Relaxed structures: Ge3Si2

In Ge3Si2, one Si atom in 20 (site 1 of 2) was replaced by Al, Sn or Bi. All runs used one cell of 50 atoms, in which the atoms and the lattice relaxed.

Ge3Si2 (I-4m2), relaxed in r2SCAN:
{"group": "I-4m2", "cell": {"a": 3.939, "c": 27.854}, "sites": [["Ge", "2a", 0, 0, 0], ["Ge", "2d", 0, 0.5, 0.75], ["Ge", "4f", 0, 0.5, 0.1508], ["Ge", "4f", 0, 0.5, 0.5517], ["Si", "4e", 0, 0, 0.2004], ["Si", "4e", 0, 0, 0.3989]]}

Ge3Si2 (I-4m2), relaxed in PBEsol:
{"group": "I-4m2", "cell": {"a": 3.936, "c": 27.832}, "sites": [["Ge", "2a", 0, 0, 0], ["Ge", "2d", 0, 0.5, 0.75], ["Ge", "4f", 0, 0.5, 0.1508], ["Ge", "4f", 0, 0.5, 0.5518], ["Si", "4e", 0, 0, 0.2004], ["Si", "4e", 0, 0, 0.3988]]}

Al substituting for Si (site 1 of 2) in Ge3Si2 (I-4m2), 1 in 20, relaxed in r2SCAN:
50
Lattice="-7.8911 3.9467 0 3.945 7.8923 0 1.9731 -5.9195 -13.9406" pbc="T T T"
Ge -1.955 1.979 -13.934
Ge 1.955 1.967 -13.934
Ge -3.939 -1.963 -12.488
Ge -0.007 -1.983 -12.488
Ge -3.948 1.976 -12.509
Ge 0 1.973 -12.476
Ge 3.947 1.97 -12.509
Si -3.942 0.009 -11.12
Si 0.002 -0.005 -11.115
Si -3.946 3.946 -11.127
Si 3.941 3.937 -11.12
Si -0.002 3.951 -11.115
Ge -5.918 0 -9.736
Ge -1.974 -0.002 -9.733
Ge 1.975 0 -9.737
Ge -1.975 3.946 -9.737
Ge 1.973 3.948 -9.733
Si 1.964 -1.969 -8.354
Si -1.978 1.971 -8.357
Si 1.978 1.975 -8.357
Si -1.964 5.915 -8.354
Si 1.972 5.919 -8.347
Ge -0.003 -1.975 -6.959
Ge -3.957 1.979 -6.978
Ge 0 1.973 -6.99
Ge -3.935 5.914 -6.978
Ge 0.003 5.921 -6.959
Si -3.941 0.019 -5.589
Si -0.006 0.016 -5.594
Si -3.946 3.946 -5.582
Si 0.006 3.93 -5.594
Si 3.941 3.928 -5.589
Ge -1.972 0.038 -4.227
Ge -5.924 3.924 -4.199
Ge 1.972 3.908 -4.227
Ge -1.967 3.969 -4.199
Ge -1.973 7.893 -4.201
Si -5.9 1.962 -2.8
Si -1.961 1.989 -2.839
Si 1.96 1.958 -2.839
Si -1.991 5.931 -2.8
Al 1.972 5.919 -2.823
Ge -3.92 1.967 -1.447
Ge 0 1.973 -1.445
Ge -3.971 5.926 -1.447
Ge -0.037 5.921 -1.424
Ge -3.909 9.865 -1.424
Ge -7.871 3.942 0.001
Ge -3.946 3.946 -0.006
Ge -0.02 3.951 0.001

Al substituting for Si (site 1 of 2) in Ge3Si2 (I-4m2), 1 in 20, relaxed in PBEsol:
50
Lattice="-7.8866 3.9433 0 3.9429 7.8859 0 1.9718 -5.9146 -13.9269" pbc="T T T"
Ge -5.894 -1.976 -13.925
Ge 1.951 -1.966 -13.925
Ge -1.953 1.978 -13.92
Ge 1.953 1.965 -13.92
Ge -3.936 -1.961 -12.474
Ge -0.007 -1.982 -12.474
Ge -3.945 1.975 -12.497
Ge 0 1.972 -12.461
Ge 3.945 1.968 -12.497
Si -3.939 0.01 -11.107
Si 0.002 -0.005 -11.102
Si -3.943 3.943 -11.115
Si -0.002 3.948 -11.102
Si 3.939 3.933 -11.107
Ge -5.915 0 -9.725
Ge -1.973 -0.002 -9.723
Ge 1.974 0.001 -9.727
Ge -1.974 3.943 -9.727
Ge 1.972 3.945 -9.723
Si 1.961 -1.967 -8.346
Si -1.978 1.969 -8.348
Si 1.978 1.974 -8.348
Si -1.961 5.91 -8.346
Si 1.971 5.914 -8.337
Ge -0.003 -1.973 -6.951
Ge -3.956 1.978 -6.972
Ge 0 1.972 -6.984
Ge -3.931 5.908 -6.972
Ge 0.003 5.916 -6.951
Si -3.94 0.019 -5.585
Si -0.005 0.017 -5.589
Si -3.943 3.943 -5.576
Si 0.005 3.926 -5.589
Si 3.939 3.924 -5.585
Ge -1.971 0.039 -4.224
Ge -5.921 3.918 -4.196
Ge 1.971 3.904 -4.224
Ge -1.966 3.968 -4.196
Ge -1.972 7.886 -4.198
Si -5.895 1.959 -2.798
Si -1.958 1.989 -2.838
Si 1.958 1.954 -2.838
Si -1.992 5.927 -2.798
Al 1.971 5.914 -2.823
Ge -3.915 1.965 -1.448
Ge 0 1.972 -1.445
Ge -3.971 5.922 -1.448
Ge -0.038 5.916 -1.426
Ge -3.906 9.856 -1.426
Ge -3.943 3.943 -0.007

Sn substituting for Si (site 1 of 2) in Ge3Si2 (I-4m2), 1 in 20, relaxed in r2SCAN:
50
Lattice="-7.9096 3.9541 0 3.9548 7.9082 0 1.9774 -5.9312 -13.982" pbc="T T T"
Ge -5.908 -1.956 -13.951
Ge -1.977 -1.977 -13.98
Ge 1.953 -1.999 -13.951
Ge -1.956 1.957 -13.948
Ge 1.956 1.998 -13.948
Ge -3.941 -1.962 -12.514
Ge -0.014 -1.992 -12.514
Ge -3.956 1.981 -12.534
Ge 0 1.977 -12.493
Ge 3.956 1.973 -12.534
Si -3.955 3.954 -11.153
Si -3.948 0.01 -11.146
Si 0.005 -0.008 -11.142
Si 3.948 3.944 -11.146
Si -0.005 3.962 -11.142
Ge -5.932 0 -9.766
Ge -1.977 0 -9.764
Ge 1.978 0 -9.768
Ge -1.978 3.954 -9.768
Ge 1.977 3.955 -9.764
Si 1.968 -1.971 -8.387
Si -1.985 1.973 -8.391
Si 1.985 1.981 -8.391
Si -1.968 5.925 -8.387
Si 1.977 5.931 -8.381
Ge -0.005 -1.978 -6.994
Ge -3.97 1.989 -7.013
Ge 0 1.977 -7.032
Ge -3.94 5.919 -7.013
Ge 0.005 5.933 -6.994
Si -3.973 0.023 -5.633
Si 0.016 0.02 -5.637
Si -0.016 3.935 -5.637
Si -3.955 3.954 -5.607
Si -3.937 7.885 -5.633
Ge -1.976 0.137 -4.315
Ge 1.976 3.818 -4.315
Ge -5.934 3.928 -4.217
Ge -1.975 3.98 -4.217
Ge -1.977 7.908 -4.214
Si 1.964 1.937 -2.834
Si -5.89 1.965 -2.822
Si -1.964 2.017 -2.834
Si -2.019 5.943 -2.822
Sn 1.977 5.931 -2.823
Ge -3.926 1.975 -1.447
Ge 0 1.977 -1.45
Ge -3.983 5.933 -1.447
Ge -0.141 5.933 -1.345
Ge -3.813 9.884 -1.345

Sn substituting for Si (site 1 of 2) in Ge3Si2 (I-4m2), 1 in 20, relaxed in PBEsol:
50
Lattice="-7.9031 3.9509 0 3.9516 7.9017 0 1.9758 -5.9263 -13.9707" pbc="T T T"
Ge -5.903 -1.952 -13.939
Ge 1.951 -1.998 -13.939
Ge -1.954 1.953 -13.936
Ge 1.954 1.998 -13.936
Ge -3.937 -1.96 -12.501
Ge -0.014 -1.991 -12.501
Ge -3.953 1.98 -12.522
Ge 0 1.975 -12.479
Ge 3.953 1.971 -12.522
Si -3.945 0.011 -11.134
Si 0.005 -0.009 -11.13
Si 3.945 3.94 -11.134
Si -3.952 3.951 -11.142
Si -0.005 3.959 -11.13
Ge -5.927 0 -9.757
Ge -1.975 -0.001 -9.755
Ge 1.977 0 -9.758
Ge -1.977 3.951 -9.758
Ge 1.975 3.951 -9.755
Si 1.965 -1.969 -8.38
Si -1.984 1.971 -8.383
Si 1.984 1.98 -8.383
Si -1.965 5.92 -8.38
Si 1.976 5.926 -8.374
Ge -0.005 -1.977 -6.988
Ge -3.967 1.988 -7.007
Ge 0 1.975 -7.028
Ge -3.936 5.913 -7.007
Ge 0.005 5.928 -6.988
Si -3.971 0.023 -5.63
Si 0.018 0.02 -5.634
Si -0.018 3.931 -5.634
Si -3.952 3.951 -5.603
Si -3.932 7.879 -5.63
Ge -1.975 0.138 -4.315
Ge 1.975 3.813 -4.315
Ge -5.929 3.924 -4.215
Ge -1.974 3.978 -4.215
Ge -1.976 7.902 -4.212
Si 1.962 1.935 -2.833
Si -5.885 1.963 -2.823
Si -1.962 2.016 -2.833
Si -2.019 5.939 -2.823
Sn 1.976 5.926 -2.823
Ge 0 1.975 -1.451
Ge -3.922 1.974 -1.449
Ge -3.981 5.928 -1.449
Ge -0.143 5.928 -1.344
Ge -3.809 9.876 -1.344
Ge -3.952 3.951 0.001

Bi substituting for Si (site 1 of 2) in Ge3Si2 (I-4m2), 1 in 20, relaxed in r2SCAN:
50
Lattice="-7.9229 3.9597 0 3.9599 7.9162 0 1.9815 -5.938 -13.9943" pbc="T T T"
Ge -1.98 -1.979 -13.987
Ge 1.958 -2.021 -13.944
Ge -5.919 -1.937 -13.944
Ge -1.961 1.939 -13.943
Ge 1.96 2.02 -13.943
Ge -3.943 -1.961 -12.514
Ge -0.018 -1.997 -12.514
Ge -3.962 1.985 -12.529
Ge 0 1.979 -12.49
Ge 3.961 1.974 -12.529
Si -3.962 3.959 -11.153
Si -3.954 0.01 -11.144
Si 0.006 -0.011 -11.144
Si 3.954 3.948 -11.144
Si -0.007 3.97 -11.144
Ge -5.942 0.001 -9.773
Ge -1.98 0 -9.771
Ge 1.982 0 -9.774
Ge -1.982 3.958 -9.774
Ge 1.979 3.959 -9.771
Si 1.971 -1.973 -8.401
Si -1.992 1.974 -8.402
Si 1.991 1.984 -8.402
Si -1.971 5.932 -8.401
Si 1.98 5.937 -8.392
Ge -0.004 -1.979 -7.012
Ge -3.979 1.996 -7.027
Ge 0 1.979 -7.05
Ge -3.945 5.922 -7.027
Ge 0.004 5.938 -7.012
Si -3.997 0.022 -5.658
Si 0.034 0.019 -5.659
Si -0.035 3.939 -5.659
Si -3.927 7.896 -5.658
Si -3.962 3.959 -5.619
Ge -1.979 0.224 -4.391
Ge 1.979 3.734 -4.391
Ge -5.941 3.933 -4.23
Ge -1.982 3.986 -4.23
Ge -1.982 7.917 -4.223
Si -5.886 1.967 -2.838
Si -1.968 2.034 -2.829
Si -5.956 5.884 -2.829
Bi 1.98 5.937 -2.825
Si -2.037 5.951 -2.838
Ge 0 1.979 -1.455
Ge -3.934 1.982 -1.448
Ge -3.99 5.936 -1.448
Ge -0.233 5.939 -1.278
Ge -3.731 9.895 -1.278

Bi substituting for Si (site 1 of 2) in Ge3Si2 (I-4m2), 1 in 20, relaxed in PBEsol:
50
Lattice="-7.9169 3.9581 0 3.956 7.9112 0 1.9805 -5.9346 -13.9716" pbc="T T T"
Ge -1.978 -1.978 -13.965
Ge 1.958 -2.023 -13.92
Ge -5.915 -1.932 -13.92
Ge -1.96 1.934 -13.919
Ge 1.959 2.022 -13.919
Ge -3.939 -1.959 -12.491
Ge -0.018 -1.996 -12.491
Ge -3.958 1.984 -12.504
Ge 0 1.978 -12.466
Ge 3.957 1.972 -12.504
Si -3.951 0.011 -11.123
Si 0.007 -0.012 -11.124
Si 3.95 3.945 -11.123
Si -3.959 3.957 -11.13
Si -0.008 3.968 -11.124
Ge -5.937 0.001 -9.755
Ge -1.977 0 -9.753
Ge 1.98 0.001 -9.756
Ge -1.981 3.956 -9.756
Ge 1.976 3.956 -9.753
Si 1.969 -1.973 -8.386
Si -1.991 1.973 -8.387
Si 1.99 1.983 -8.387
Si -1.97 5.929 -8.386
Si 1.977 5.934 -8.379
Ge -0.005 -1.978 -7.002
Ge -3.976 1.996 -7.016
Ge 0 1.978 -7.039
Ge -3.942 5.918 -7.016
Ge 0.004 5.934 -7.002
Si -3.997 0.021 -5.652
Si 0.037 0.019 -5.653
Si -0.038 3.937 -5.653
Si -3.921 7.893 -5.652
Si -3.959 3.957 -5.611
Ge -1.978 0.226 -4.388
Ge 1.977 3.73 -4.388
Ge -5.936 3.932 -4.225
Ge -1.982 3.982 -4.225
Ge -1.981 7.913 -4.218
Si -5.882 1.967 -2.84
Si -1.967 2.033 -2.825
Si -5.951 5.881 -2.825
Si -2.036 5.947 -2.84
Bi 1.977 5.934 -2.824
Ge 0 1.978 -1.455
Ge -3.932 1.982 -1.448
Ge -3.985 5.932 -1.448
Ge -0.234 5.936 -1.277
Ge -3.728 9.89 -1.277
